Monoclinic Zr8Sn3SiGe4 from first principles

This crystal was built from ZrSi (Pnma) by making a 1 + 1 superlattice of Si and Ge (010) planes, then replacing 75% of the Si by Sn in an ordered pattern.

Structure relaxed by r2SCAN in the program VASP. Relaxed separately: PBEsol (GPAW) and the machine-learned potential PET-OMat-S.

Computing times, on virtual CPUs of a shared Intel Xeon server
Method | k-points | One run
r2SCAN (VASP) | 6×6×6 | not given
r2SCAN (GPAW) | 6×6×6 | 31 min on 8 CPUs
PBEsol (GPAW) | 6×6×6 | 11 min on 8 CPUs
PET-OMat-S | n/a | under 1 s on 1 CPU
One run is the wall time to compute the 16-atom cell from scratch, at fixed geometry with those k-points, plus any analysis of its bands, orbitals and charges, which differs between methods.

The density of states is a broadened average over interpolated bands, and can be 20% or more from the value at the Fermi level itself.

Property | r2SCAN | PBEsol | PET-OMat-S
Formation energy (eV/atom) | −0.716 | −0.755 | −0.654
Volume per atom (Å³) | 20.24 | 19.67 | 20.49
Bulk modulus (GPa) | n/a | n/a | 110
Density of states within 0.4 eV of E_F (states/eV per atom) | 0.34 | 0.36 | n/a

It has no band gap in r2SCAN, and the states at the Fermi level are mainly Zr d.

At 0 K, PET-OMat-S finds no imaginary vibration in a supercell of 64 atoms. Its r2SCAN energy of mixing from Zr2SiGe and Zr2SnGe in the Pmc21 structure is +3 meV/atom.

data_Zr8Sn3SiGe4
_symmetry_space_group_name_H-M 'Cm'
_symmetry_Int_Tables_number 8
_cell_length_a 11.081
_cell_length_b 8.068
_cell_length_c 9.114
_cell_angle_alpha 90
_cell_angle_beta 127.35
_cell_angle_gamma 90
loop_
_atom_site_label
_atom_site_fract_x
_atom_site_fract_y
_atom_site_fract_z
Ge1 0.2659 0.253 0.948
Sn1 0.9832 0 0.0619
Sn2 0.4718 0 0.0333
Sn3 0.3217 0 0.5487
Si1 0.8245 0 0.5436
Ge2 0.4266 0.2552 0.4522
Zr1 0.4683 0.2655 0.8123
Zr2 0.7858 0 0.186
Zr3 0.2898 0 0.1817
Zr4 0.138 0 0.6772
Zr5 0.6516 0 0.6706
Zr6 0.1059 0.2646 0.336